Relaxed structures: Pt

In pure Pt, a fraction x of the Pt atoms was replaced by Cu. Every composition used one cell of 4 atoms, and the atoms and the lattice relaxed.

CuPt3 (Pm-3m), relaxed in PBEsol (VASP):
{"group": "Pm-3m", "cell": {"a": 3.841}, "sites": [["Cu", "1a", 0, 0, 0], ["Pt", "3c", 0, 0.5, 0.5]]}

CuPt (P4/mmm), relaxed in PBEsol (VASP):
{"group": "P4/mmm", "cell": {"a": 2.732, "c": 3.556}, "sites": [["Cu", "1a", 0, 0, 0], ["Pt", "1d", 0.5, 0.5, 0.5]]}
